Relaxed structures: Ti4Ru5Sn

Films of Ti4Ru5Sn were cut with (110) or (101) faces. Each has the bulk's composition, and bare surfaces. Indices refer to the conventional cell of the ordered crystal (P4/mmm). On the cubic axes of the simpler crystal in which Ti and Sn aren't told apart, (110) is of the type {110} and (101) is of the type {510}. The in-plane lattice was held at the bulk's, and all atoms relaxed.

The (101) surface of Ti4Ru5Sn (P4/mmm), 9.0 Å film, relaxed in r2SCAN:
30
Lattice="15.7714 0 0 0 3.0931 0 0 0 21.453" pbc="T T F"
Ru 9.684 1.547 6.646
Ti 1.309 0 6.672
Ti 4.477 0 7.278
Sn 7.599 0 7.353
Ru 12.58 1.547 7.361
Ru 15.586 1.547 7.739
Ti 10.673 0 8.214
Ru 2.728 1.547 8.277
Ti 13.653 0 8.842
Ru 5.671 1.547 8.793
Ru 8.831 1.547 9.496
Ti 0.881 0 9.599
Ti 3.939 0 10.233
Ru 11.837 1.547 10.176
Sn 6.976 0 10.726
Ru 14.862 1.547 10.726
Ti 10.013 0 11.22
Ru 2.115 1.547 11.277
Ti 13.07 0 11.854
Ru 5.121 1.547 11.957
Ti 0.299 0 12.611
Ru 8.281 1.547 12.66
Ti 3.279 0 13.239
Ru 11.224 1.547 13.176
Ru 14.137 1.547 13.714
Sn 6.353 0 14.1
Ru 1.372 1.547 14.092
Ti 9.475 0 14.175
Ti 12.643 0 14.781
Ru 4.268 1.547 14.807

The (101) surface of Ti4Ru5Sn (P4/mmm), 9.0 Å film, relaxed in PBEsol:
30
Lattice="15.6784 0 0 0 3.0747 0 0 0 21.453" pbc="T T F"
Ti 1.309 0 6.696
Ru 9.642 1.537 6.672
Ti 4.448 0 7.291
Sn 7.551 0 7.351
Ru 12.506 1.537 7.384
Ru 15.489 1.537 7.753
Ti 10.615 0 8.237
Ru 2.706 1.537 8.3
Ru 5.638 1.537 8.803
Ti 13.579 0 8.86
Ru 8.781 1.537 9.498
Ti 0.879 0 9.603
Ti 3.916 0 10.237
Ru 11.772 1.537 10.178
Sn 6.935 0 10.726
Ru 14.774 1.537 10.726
Ti 9.953 0 11.216
Ru 2.098 1.537 11.275
Ti 12.991 0 11.849
Ru 5.088 1.537 11.955
Ti 0.29 0 12.593
Ru 8.232 1.537 12.65
Ti 3.254 0 13.216
Ru 11.163 1.537 13.153
Ru 14.059 1.537 13.7
Sn 6.318 0 14.102
Ru 1.364 1.537 14.069
Ti 9.422 0 14.161
Ti 12.56 0 14.757
Ru 4.227 1.537 14.781
